Relaxed structures: SnGe3

Films of SnGe3 with (001) faces were cut to different thicknesses. Hydrogen caps every broken bond. Indices refer to the conventional cell of the ordered crystal (C2/m). On the cubic axes of the simpler crystal in which Ge and Sn aren't told apart, (001) is of the type {311}. The in-plane lattice was held at the bulk's, and all atoms relaxed.

SnGe3 (C2/m), relaxed in PBEsol (GPAW):
{"group": "C2/m", "cell": {"a": 13.825, "b": 4.174, "c": 7.244, "beta": 99.84}, "sites": [["Ge", "4i", 0.0366, 0, 0.359], ["Ge", "4i", 0.2181, 0, 0.411], ["Ge", "4i", 0.2264, 0.5, 0.9042], ["Sn", "4i", 0.0333, 0.5, 0.8313]]}

The (001) surface of SnGe3 (C2/m), 7.1 Å film, hydrogen-capped, relaxed in PBEsol (GPAW):
14
Lattice="4.1735 0 0 -2.0868 6.9124 0 0 0 20.7889" pbc="T T F"
H 0 6.771 6.441
H -0.84 3.672 6.817
H 0.84 3.672 6.817
Ge 2.087 3.245 7.646
Sn 2.087 0.642 7.983
Ge 2.087 6.853 9.371
Ge 2.087 4.411 9.793
Ge 0 3.739 10.996
Ge 0 1.297 11.418
Sn 2.087 0.596 12.806
Ge 0 4.906 13.143
H -1.247 4.478 13.972
H 1.247 4.478 13.972
H 2.087 1.38 14.348

The (001) surface of SnGe3 (C2/m), 14.3 Å film, hydrogen-capped, relaxed in PBEsol (GPAW):
22
Lattice="4.1735 0 0 -2.0868 6.9124 0 0 0 27.9264" pbc="T T F"
H 0 6.857 6.346
H -0.842 3.726 6.921
H 0.842 3.726 6.921
Ge 2.087 3.258 7.735
Sn 2.087 0.64 7.929
Ge 2.087 6.844 9.311
Ge 2.087 4.433 9.888
Ge 0 3.758 11.105
Ge 0 1.29 11.351
Sn 2.087 0.578 12.74
Ge 0 4.916 13.302
Ge 2.087 4.473 14.624
Sn 2.087 1.898 15.186
Ge 0 1.186 16.575
Ge 2.087 5.631 16.822
Ge 0 4.955 18.039
Ge 0 2.545 18.615
Sn 2.087 1.836 19.997
Ge 0 6.131 20.192
H -1.245 5.662 21.005
H 1.245 5.662 21.005
H 2.087 2.532 21.581

The (001) surface of SnGe3 (C2/m), 21.4 Å film, hydrogen-capped, relaxed in PBEsol (GPAW):
30
Lattice="4.1735 0 0 -2.0868 6.9124 0 0 0 35.0639" pbc="T T F"
H 0 6.907 6.322
H -0.842 3.768 6.957
H 0.842 3.768 6.957
Ge 2.087 3.287 7.765
Sn 2.087 0.664 7.916
Ge 2.087 6.862 9.296
Ge 2.087 4.462 9.921
Ge 0 3.786 11.143
Ge 0 1.311 11.33
Sn 2.087 0.584 12.708
Ge 0 4.94 13.353
Ge 2.087 4.499 14.688
Sn 2.087 1.905 15.142
Ge 0 1.184 16.518
Ge 2.087 5.653 16.91
Ge 0 4.974 18.154
Ge 0 2.531 18.546
Sn 2.087 1.809 19.922
Ge 0 6.128 20.376
Ge 2.087 5.687 21.711
Sn 2.087 3.13 22.355
Ge 0 2.403 23.734
Ge 2.087 6.841 23.921
Ge 0 6.165 25.143
Ge 0 3.765 25.768
Sn 2.087 3.05 27.148
Ge 2.087 0.428 27.299
H -1.244 6.859 28.107
H 1.244 6.859 28.107
H 2.087 3.72 28.742
